Relaxed structures: Zr

In pure Zr, every Zr atom was replaced by Ti, Lu or Hf. Each began in the structure of Zr, and the atoms and the lattice relaxed within its symmetry.

Ti (P63/mmc), relaxed in PBE (CP2K):
{"group": "P6_3/mmc", "cell": {"a": 2.94, "c": 4.676}, "sites": [["Ti", "2c", "1/3", "2/3", 0.25]]}

Lu (P63/mmc), relaxed in LDA (GPAW):
{"group": "P6_3/mmc", "cell": {"a": 3.384, "c": 5.259}, "sites": [["Lu", "2c", "1/3", "2/3", 0.25]]}

Lu (P63/mmc), relaxed in r2SCAN (VASP):
{"group": "P6_3/mmc", "cell": {"a": 3.521, "c": 5.472}, "sites": [["Lu", "2c", "1/3", "2/3", 0.25]]}

Hf (P63/mmc), relaxed in LDA (GPAW):
{"group": "P6_3/mmc", "cell": {"a": 3.124, "c": 4.949}, "sites": [["Hf", "2c", "1/3", "2/3", 0.25]]}

Hf (P63/mmc), relaxed in PBE (CP2K):
{"group": "P6_3/mmc", "cell": {"a": 3.211, "c": 5.114}, "sites": [["Hf", "2c", "1/3", "2/3", 0.25]]}
